Relaxed structures: AgI

Sheets with different numbers of (001) layers were taken from layered AgI, stacked as in the bulk. Each sheet stands free in vacuum, and its atoms and in-plane lattice relaxed.

A sheet of AgI (P4/nmm), 1 layer, relaxed in PBE+D3(BJ) (GPAW):
4
Lattice="4.3193 0 0 0 4.3193 0 0 0 16.7674" pbc="T T F"
I 0 2.16 6.438
Ag 0 0 8.384
Ag 2.16 2.16 8.384
I 2.16 0 10.33

A sheet of AgI (P4/nmm), 2 layers, relaxed in PBE+D3(BJ) (GPAW) (doubtful):
8
Lattice="4.3444 0 0 0 4.3444 0 0 0 23.0236" pbc="T T F"
I 0 2.172 6.377
Ag 0 0 8.314
Ag 2.172 2.172 8.314
I 2.172 0 10.225
I 0 2.172 12.799
Ag 0 0 14.71
Ag 2.172 2.172 14.71
I 2.172 0 16.646

A sheet of AgI (P4/nmm), 3 layers, relaxed in PBE+D3(BJ) (GPAW):
12
Lattice="4.3585 0 0 0 4.3585 0 0 0 29.2799" pbc="T T F"
I 0 2.179 6.361
Ag 0 0 8.29
Ag 2.179 2.179 8.29
I 2.179 0 10.192
I 0 2.179 12.735
Ag 0 0 14.64
Ag 2.179 2.179 14.64
I 2.179 0 16.545
I 0 2.179 19.088
Ag 0 0 20.99
Ag 2.179 2.179 20.99
I 2.179 0 22.918
